Crystal record: Ba3SrSnS5 (Cm)

This crystal was modelled from Sr4PbS5 (I4/m) by replacing Pb by Sn, then replacing 75% of the Sr by Ba in an ordered pattern.

Method
VASP relaxed the cell in r2SCAN, with PBE PAW potentials (S, Sr_sv, Sn_d, Ba_sv_GW), a 520 eV cutoff, Gaussian smearing of 0.02 eV. That geometry also served for the hybrid HSE06 (VASP). A copy was also relaxed with PBEsol (GPAW).

Computing times, on virtual CPUs of a shared AMD EPYC server
Method | k-points | One run
r2SCAN (VASP) | 5×5×5 | not given
PBEsol (GPAW) | 5×5×5 | 4.4 min on 4 CPUs
HSE06 (VASP) | 3×3×3 | not given
One run is the wall time to compute the 10-atom cell from scratch, at fixed geometry with those k-points, plus any analysis of its bands, orbitals and charges, which differs between methods.

A machine-learned potential finds that this structure, once disturbed, distorts and gains at least 14 meV per atom. The formation energy's elemental references include the S8 molecule. Optical values are for the mean permittivity over polarisations, from direct transitions, broadened by 0.1 eV or more, and lack excitons, local fields and phonons. They have a k-mesh of their own (8×8×8), which can leave them a few per cent off. For HSE06 they come from the transitions of r2SCAN, all moved by the difference between the direct gaps, which can jump by a few tenths of an eV where that gap changes its k-point or its bands. The onset of absorption is not the band gap. In tests on known crystals, it was typically 23% too low in PBEsol and 8% too low in r2SCAN, but 9% too high with the hybrid HSE06.

Structure
Monoclinic, Cm (No. 8), with a = 13.905 Å, b = 6.246 Å, c = 9.905 Å, β = 134.5°
S 2a (0.4917, 0, 0.989), 2a (0.2943, 0, 0.188), 2a (0.7140, 0, 0.807), 2a (0.9147, 0, 0.633), 2a (0.1048, 0, 0.426)
Ba 2a (0.5974, 0, 0.393), 2a (0.3969, 0, 0.596), 2a (0.7976, 0, 0.195)
Sr 2a (0.2070, 0, 0.809)
Sn 2a (0.9815, 0, 0.966)

Properties
Property | Method and value
Band gap (eV) | r2SCAN gives 1.99, HSE06 gives 2.34, PBEsol gives 1.56
Formation energy (eV/atom) | r2SCAN gives −2.008, PBEsol gives −1.783
Volume per atom (Å³) | r2SCAN gives 30.65, PBEsol gives 29.52
Onset of strong absorption (10 per μm), in eV | r2SCAN gives 1.89, HSE06 gives 2.22, PBEsol gives 1.65

In r2SCAN the gap is nearly direct; the valence edge is mainly S p and Sn s; the conduction edge is mainly Sn p.